Relaxed structures: AuPS2

A uniaxial stress strained AuPS2 along [001]. Positive strain is tensile. Indices refer to the conventional cell of the ordered crystal (Cm). The atoms and the rest of the lattice relaxed, so that the only stress is the imposed one.

AuPS2 (Cm), relaxed in HSE06+D3 (VASP):
{"group": "Cm", "cell": {"a": 11.664, "b": 3.582, "c": 4.312, "beta": 101.8}, "sites": [["Au", "2a", 0.0012, 0, 0.9966], ["P", "2a", 0.4415, 0, 0.2866], ["S", "2a", 0.0744, 0.5, 0.6975], ["S", "2a", 0.2857, 0, 0.3711]]}

AuPS2 (Cm), relaxed in rVV10 (our DFT code):
{"group": "Cm", "cell": {"a": 11.45, "b": 3.67, "c": 4.397, "beta": 102.53}, "sites": [["Au", "2a", 0.002, 0, 0.9963], ["P", "2a", 0.4405, 0, 0.2828], ["S", "2a", 0.0804, 0.5, 0.6978], ["S", "2a", 0.28, 0, 0.3749]]}

AuPS2 (Cm), relaxed in PBEsol+D3(BJ) (GPAW):
{"group": "Cm", "cell": {"a": 10.831, "b": 3.59, "c": 4.223, "beta": 104.18}, "sites": [["Au", "2a", 0.0023, 0, 0.9873], ["P", "2a", 0.4383, 0, 0.2733], ["S", "2a", 0.0887, 0.5, 0.7029], ["S", "2a", 0.2736, 0, 0.3884]]}

AuPS2 (Cm), relaxed in r2SCAN+D4 (VASP):
{"group": "Cm", "cell": {"a": 11.576, "b": 3.589, "c": 4.303, "beta": 103.03}, "sites": [["Au", "2a", 0.0009, 0, 0.9975], ["P", "2a", 0.4406, 0, 0.2839], ["S", "2a", 0.0777, 0.5, 0.7011], ["S", "2a", 0.2837, 0, 0.3694]]}

AuPS2 (Cm), relaxed in LDA (SIESTA):
{"group": "Cm", "cell": {"a": 10.865, "b": 3.578, "c": 4.209, "beta": 104.95}, "sites": [["Au", "2a", 0.0004, 0, 0.9847], ["P", "2a", 0.4377, 0, 0.2705], ["S", "2a", 0.0906, 0.5, 0.7044], ["S", "2a", 0.2743, 0, 0.3922]]}

AuPS2 (Cm), +0.8% uniaxial strain along [001], relaxed in HSE06+D3 (VASP):
{"group": "Cm", "cell": {"a": 11.627, "b": 3.575, "c": 4.346, "beta": 101.73}, "sites": [["Au", "2a", 0.0015, 0, 0.9977], ["P", "2a", 0.4419, 0, 0.2878], ["S", "2a", 0.0742, 0.5, 0.6976], ["S", "2a", 0.2853, 0, 0.3688]]}

AuPS2 (Cm), +0.8% uniaxial strain along [001], relaxed in rVV10 (our DFT code):
{"group": "Cm", "cell": {"a": 11.415, "b": 3.663, "c": 4.432, "beta": 102.43}, "sites": [["Au", "2a", 0.0022, 0, 0.9972], ["P", "2a", 0.441, 0, 0.284], ["S", "2a", 0.0801, 0.5, 0.6974], ["S", "2a", 0.2796, 0, 0.3731]]}

AuPS2 (Cm), +0.8% uniaxial strain along [001], relaxed in r2SCAN+D3(BJ) (our DFT code):
{"group": "Cm", "cell": {"a": 11.491, "b": 3.582, "c": 4.331, "beta": 103.08}, "sites": [["Au", "2a", 0.0012, 0, 0.9976], ["P", "2a", 0.4408, 0, 0.2836], ["S", "2a", 0.0785, 0.5, 0.7013], ["S", "2a", 0.2824, 0, 0.3693]]}

AuPS2 (Cm), +0.8% uniaxial strain along [001], relaxed in PBEsol+D3(BJ) (GPAW):
{"group": "Cm", "cell": {"a": 10.801, "b": 3.582, "c": 4.257, "beta": 104.13}, "sites": [["Au", "2a", 0.0026, 0, 0.9883], ["P", "2a", 0.4387, 0, 0.2745], ["S", "2a", 0.0884, 0.5, 0.7025], ["S", "2a", 0.2731, 0, 0.3866]]}

AuPS2 (Cm), +0.8% uniaxial strain along [001], relaxed in r2SCAN+D4 (VASP):
{"group": "Cm", "cell": {"a": 11.54, "b": 3.583, "c": 4.337, "beta": 102.94}, "sites": [["Au", "2a", 0.0012, 0, 0.9985], ["P", "2a", 0.441, 0, 0.2851], ["S", "2a", 0.0774, 0.5, 0.7007], ["S", "2a", 0.2833, 0, 0.3675]]}

AuPS2 (Cm), +0.8% uniaxial strain along [001], relaxed in LDA (SIESTA):
{"group": "Cm", "cell": {"a": 10.835, "b": 3.569, "c": 4.241, "beta": 104.92}, "sites": [["Au", "2a", 0.0006, 0, 0.9858], ["P", "2a", 0.4381, 0, 0.2718], ["S", "2a", 0.0904, 0.5, 0.704], ["S", "2a", 0.2738, 0, 0.3902]]}

AuPS2 (Cm), +1.6% uniaxial strain along [001], relaxed in HSE06+D3 (VASP):
{"group": "Cm", "cell": {"a": 11.593, "b": 3.568, "c": 4.381, "beta": 101.64}, "sites": [["Au", "2a", 0.0017, 0, 0.9988], ["P", "2a", 0.4424, 0, 0.289], ["S", "2a", 0.0739, 0.5, 0.6974], ["S", "2a", 0.2848, 0, 0.3666]]}

AuPS2 (Cm), +1.6% uniaxial strain along [001], relaxed in rVV10 (our DFT code):
{"group": "Cm", "cell": {"a": 11.381, "b": 3.656, "c": 4.467, "beta": 102.33}, "sites": [["Au", "2a", 0.0024, 0, 0.9981], ["P", "2a", 0.4415, 0, 0.2852], ["S", "2a", 0.0799, 0.5, 0.6971], ["S", "2a", 0.2791, 0, 0.3714]]}

AuPS2 (Cm), +1.6% uniaxial strain along [001], relaxed in r2SCAN+D3(BJ) (our DFT code):
{"group": "Cm", "cell": {"a": 11.456, "b": 3.575, "c": 4.366, "beta": 102.99}, "sites": [["Au", "2a", 0.0015, 0, 0.9986], ["P", "2a", 0.4413, 0, 0.2848], ["S", "2a", 0.0782, 0.5, 0.701], ["S", "2a", 0.2819, 0, 0.3673]]}

AuPS2 (Cm), +1.6% uniaxial strain along [001], relaxed in PBEsol+D3(BJ) (GPAW):
{"group": "Cm", "cell": {"a": 10.769, "b": 3.573, "c": 4.29, "beta": 104.06}, "sites": [["Au", "2a", 0.0029, 0, 0.9893], ["P", "2a", 0.4391, 0, 0.2757], ["S", "2a", 0.0882, 0.5, 0.702], ["S", "2a", 0.2726, 0, 0.3848]]}

AuPS2 (Cm), +1.6% uniaxial strain along [001], relaxed in r2SCAN+D4 (VASP):
{"group": "Cm", "cell": {"a": 11.503, "b": 3.576, "c": 4.371, "beta": 102.84}, "sites": [["Au", "2a", 0.0014, 0, 0.9995], ["P", "2a", 0.4415, 0, 0.2864], ["S", "2a", 0.0771, 0.5, 0.7005], ["S", "2a", 0.2828, 0, 0.3655]]}

AuPS2 (Cm), +1.6% uniaxial strain along [001], relaxed in LDA (SIESTA):
{"group": "Cm", "cell": {"a": 10.803, "b": 3.56, "c": 4.275, "beta": 104.85}, "sites": [["Au", "2a", 0.0009, 0, 0.9868], ["P", "2a", 0.4385, 0, 0.2731], ["S", "2a", 0.0902, 0.5, 0.7034], ["S", "2a", 0.2733, 0, 0.3886]]}

AuPS2 (Cm), +2.4% uniaxial strain along [001], relaxed in HSE06+D3 (VASP):
{"group": "Cm", "cell": {"a": 11.56, "b": 3.561, "c": 4.415, "beta": 101.55}, "sites": [["Au", "2a", 0.002, 0, 0.9998], ["P", "2a", 0.4429, 0, 0.2903], ["S", "2a", 0.0736, 0.5, 0.6973], ["S", "2a", 0.2844, 0, 0.3644]]}

AuPS2 (Cm), +2.4% uniaxial strain along [001], relaxed in rVV10 (our DFT code):
{"group": "Cm", "cell": {"a": 11.348, "b": 3.649, "c": 4.502, "beta": 102.23}, "sites": [["Au", "2a", 0.0027, 0, 0.999], ["P", "2a", 0.4419, 0, 0.2864], ["S", "2a", 0.0796, 0.5, 0.6968], ["S", "2a", 0.2787, 0, 0.3696]]}

AuPS2 (Cm), +2.4% uniaxial strain along [001], relaxed in r2SCAN+D3(BJ) (our DFT code):
{"group": "Cm", "cell": {"a": 11.421, "b": 3.569, "c": 4.4, "beta": 102.89}, "sites": [["Au", "2a", 0.0017, 0, 0.9996], ["P", "2a", 0.4418, 0, 0.286], ["S", "2a", 0.0779, 0.5, 0.7008], ["S", "2a", 0.2815, 0, 0.3654]]}

AuPS2 (Cm), +2.4% uniaxial strain along [001], relaxed in PBEsol+D3(BJ) (GPAW):
{"group": "Cm", "cell": {"a": 10.739, "b": 3.565, "c": 4.324, "beta": 103.98}, "sites": [["Au", "2a", 0.0032, 0, 0.9904], ["P", "2a", 0.4396, 0, 0.2769], ["S", "2a", 0.088, 0.5, 0.7014], ["S", "2a", 0.2722, 0, 0.3831]]}

AuPS2 (Cm), +2.4% uniaxial strain along [001], relaxed in r2SCAN+D4 (VASP):
{"group": "Cm", "cell": {"a": 11.468, "b": 3.569, "c": 4.405, "beta": 102.75}, "sites": [["Au", "2a", 0.0017, 0, 0.0005], ["P", "2a", 0.442, 0, 0.2876], ["S", "2a", 0.0769, 0.5, 0.7003], ["S", "2a", 0.2824, 0, 0.3634]]}

AuPS2 (Cm), +2.4% uniaxial strain along [001], relaxed in LDA (SIESTA):
{"group": "Cm", "cell": {"a": 10.772, "b": 3.551, "c": 4.308, "beta": 104.78}, "sites": [["Au", "2a", 0.0013, 0, 0.9879], ["P", "2a", 0.4389, 0, 0.2743], ["S", "2a", 0.09, 0.5, 0.7028], ["S", "2a", 0.2728, 0, 0.3868]]}

AuPS2 (Cm), +2.4% uniaxial strain along [001], other dimensions held, relaxed in HSE06+D3 (VASP):
{"group": "Cm", "cell": {"a": 11.678, "b": 3.581, "c": 4.415, "beta": 102.09}, "sites": [["Au", "2a", 0.0016, 0, 0.0013], ["P", "2a", 0.443, 0, 0.2899], ["S", "2a", 0.0724, 0.5, 0.7012], ["S", "2a", 0.2858, 0, 0.3594]]}

AuPS2 (Cm), +2.4% uniaxial strain along [001], other dimensions held, relaxed in rVV10 (our DFT code):
{"group": "Cm", "cell": {"a": 11.463, "b": 3.67, "c": 4.502, "beta": 102.82}, "sites": [["Au", "2a", 0.0023, 0, 0.0005], ["P", "2a", 0.442, 0, 0.286], ["S", "2a", 0.0785, 0.5, 0.7004], ["S", "2a", 0.28, 0, 0.365]]}

AuPS2 (Cm), +2.4% uniaxial strain along [001], other dimensions held, relaxed in r2SCAN+D3(BJ) (our DFT code):
{"group": "Cm", "cell": {"a": 11.54, "b": 3.589, "c": 4.4, "beta": 103.44}, "sites": [["Au", "2a", 0.0014, 0, 0.0012], ["P", "2a", 0.4418, 0, 0.2856], ["S", "2a", 0.0768, 0.5, 0.7043], ["S", "2a", 0.2829, 0, 0.3607]]}

AuPS2 (Cm), +2.4% uniaxial strain along [001], other dimensions held, relaxed in PBEsol+D3(BJ) (GPAW):
{"group": "Cm", "cell": {"a": 10.843, "b": 3.59, "c": 4.324, "beta": 104.48}, "sites": [["Au", "2a", 0.0029, 0, 0.9916], ["P", "2a", 0.4397, 0, 0.2761], ["S", "2a", 0.0868, 0.5, 0.7049], ["S", "2a", 0.2735, 0, 0.3792]]}

AuPS2 (Cm), +2.4% uniaxial strain along [001], other dimensions held, relaxed in r2SCAN+D4 (VASP):
{"group": "Cm", "cell": {"a": 11.589, "b": 3.589, "c": 4.406, "beta": 103.31}, "sites": [["Au", "2a", 0.0013, 0, 0.002], ["P", "2a", 0.4421, 0, 0.2871], ["S", "2a", 0.0757, 0.5, 0.704], ["S", "2a", 0.2837, 0, 0.3587]]}

AuPS2 (Cm), +2.4% uniaxial strain along [001], other dimensions held, relaxed in LDA (SIESTA):
{"group": "Cm", "cell": {"a": 10.878, "b": 3.578, "c": 4.309, "beta": 105.26}, "sites": [["Au", "2a", 0.0011, 0, 0.9892], ["P", "2a", 0.4389, 0, 0.2733], ["S", "2a", 0.0889, 0.5, 0.7062], ["S", "2a", 0.2741, 0, 0.3831]]}
